Relaxed structures: WRuNi2

Films of WRuNi2 with (100) faces were cut to different thicknesses. Each has the bulk's composition, and bare surfaces. The in-plane lattice was held at the bulk's, and all atoms relaxed.

WRuNi2 (I-4m2), relaxed in PBEsol:
{"group": "I-4m2", "cell": {"a": 3.681, "c": 7.34}, "sites": [["Ni", "2b", 0, 0, 0.5], ["Ni", "2d", 0, 0.5, 0.75], ["Ru", "2c", 0, 0.5, 0.25], ["W", "2a", 0, 0, 0]]}

WRuNi2 (I-4m2), relaxed in r2SCAN+rVV10:
{"group": "I-4m2", "cell": {"a": 3.686, "c": 7.33}, "sites": [["Ni", "2b", 0, 0, 0.5], ["Ni", "2d", 0, 0.5, 0.75], ["Ru", "2c", 0, 0.5, 0.25], ["W", "2a", 0, 0, 0]]}

The (100) surface of WRuNi2 (I-4m2), 3.7 Å film, relaxed in r2SCAN:
8
Lattice="7.3445 0 0 0 3.6983 0 0 0 14.8406" pbc="T T F"
Ru 5.257 0 6.407
Ni 0.107 1.849 6.401
Ni 2.001 0 6.598
W 3.653 1.849 6.871
W 7.325 0 7.969
Ni 5.673 1.849 8.243
Ni 3.779 0 8.439
Ru 1.584 1.849 8.433

The (100) surface of WRuNi2 (I-4m2), 3.7 Å film, relaxed in PBEsol:
8
Lattice="7.3399 0 0 0 3.6806 0 0 0 14.8406" pbc="T T F"
Ru 5.299 0 6.437
Ni 0.077 1.84 6.439
Ni 1.97 0 6.586
W 3.664 1.84 6.829
W 7.334 0 8.012
Ni 5.64 1.84 8.255
Ni 3.747 0 8.401
Ru 1.629 1.84 8.403

The (100) surface of WRuNi2 (I-4m2), 3.7 Å film, relaxed in r2SCAN+rVV10:
8
Lattice="7.3305 0 0 0 3.6863 0 0 0 14.8406" pbc="T T F"
Ru 5.258 0 6.405
Ni 0.104 1.843 6.412
Ni 1.988 0 6.597
W 3.645 1.843 6.857
W 7.31 0 7.983
Ni 5.653 1.843 8.244
Ni 3.77 0 8.428
Ru 1.593 1.843 8.436

The (100) surface of WRuNi2 (I-4m2), 5.5 Å film, relaxed in r2SCAN:
12
Lattice="7.3445 0 0 0 3.6983 0 0 0 16.6811" pbc="T T F"
Ru 5.388 0 6.419
Ni 1.91 0 6.599
W 3.726 1.849 6.578
Ni 7.323 1.849 6.621
Ni 3.754 0 8.341
W 7.324 0 8.341
Ru 1.866 1.849 8.341
Ni 5.444 1.849 8.341
Ni 1.91 0 10.082
W 3.726 1.849 10.103
Ni 7.323 1.849 10.06
Ru 5.388 0 10.262

The (100) surface of WRuNi2 (I-4m2), 5.5 Å film, relaxed in PBEsol:
12
Lattice="7.3399 0 0 0 3.6806 0 0 0 16.6811" pbc="T T F"
Ru 5.404 0 6.446
Ni 1.897 0 6.604
W 3.718 1.84 6.58
Ni 7.322 1.84 6.618
Ni 3.744 0 8.341
W 7.317 0 8.341
Ru 1.866 1.84 8.341
Ni 5.438 1.84 8.341
Ni 1.897 0 10.077
W 3.718 1.84 10.101
Ni 7.322 1.84 10.063
Ru 5.404 0 10.235

The (100) surface of WRuNi2 (I-4m2), 5.5 Å film, relaxed in r2SCAN+rVV10:
12
Lattice="7.3305 0 0 0 3.6863 0 0 0 16.6811" pbc="T T F"
Ru 5.387 0 6.426
Ni 1.902 0 6.598
W 3.714 1.843 6.578
Ni 7.311 1.843 6.618
Ni 3.746 0 8.341
W 7.308 0 8.341
Ru 1.863 1.843 8.341
Ni 5.433 1.843 8.341
Ni 1.902 0 10.084
W 3.714 1.843 10.103
Ni 7.311 1.843 10.063
Ru 5.387 0 10.255

The (100) surface of WRuNi2 (I-4m2), 7.4 Å film, relaxed in r2SCAN:
16
Lattice="7.3445 0 0 0 3.6983 0 0 0 18.5217" pbc="T T F"
Ru 5.379 0 6.44
Ni 1.919 0 6.588
W 3.733 1.849 6.633
Ni 7.332 1.849 6.575
Ni 3.705 0 8.341
W 7.325 0 8.268
Ru 1.849 1.849 8.325
Ni 5.481 1.849 8.348
Ni 1.808 0 10.174
Ru 5.521 0 10.197
Ni 0.033 1.849 10.181
W 3.653 1.849 10.254
W 0.061 0 11.889
Ni 3.659 0 11.947
Ni 5.591 1.849 11.934
Ru 1.707 1.849 12.082

The (100) surface of WRuNi2 (I-4m2), 7.4 Å film, relaxed in PBEsol:
16
Lattice="7.3399 0 0 0 3.6806 0 0 0 18.5217" pbc="T T F"
Ru 5.393 0 6.467
Ni 1.91 0 6.601
W 3.728 1.84 6.633
Ni 7.329 1.84 6.582
Ni 3.699 0 8.341
W 7.319 0 8.276
Ru 1.849 1.84 8.329
Ni 5.473 1.84 8.353
Ni 1.803 0 10.169
Ru 5.519 0 10.193
Ni 0.029 1.84 10.181
W 3.649 1.84 10.246
W 0.058 0 11.889
Ni 3.659 0 11.94
Ni 5.58 1.84 11.92
Ru 1.723 1.84 12.055

The (100) surface of WRuNi2 (I-4m2), 7.4 Å film, relaxed in r2SCAN+rVV10:
16
Lattice="7.3305 0 0 0 3.6863 0 0 0 18.5217" pbc="T T F"
Ru 5.376 0 6.446
Ni 1.911 0 6.592
W 3.721 1.843 6.632
Ni 7.321 1.843 6.576
Ni 3.697 0 8.34
W 7.31 0 8.273
Ru 1.846 1.843 8.332
Ni 5.469 1.843 8.347
Ni 1.804 0 10.174
Ru 5.511 0 10.19
Ni 0.032 1.843 10.181
W 3.645 1.843 10.249
W 0.056 0 11.89
Ni 3.656 0 11.946
Ni 5.576 1.843 11.93
Ru 1.711 1.843 12.076
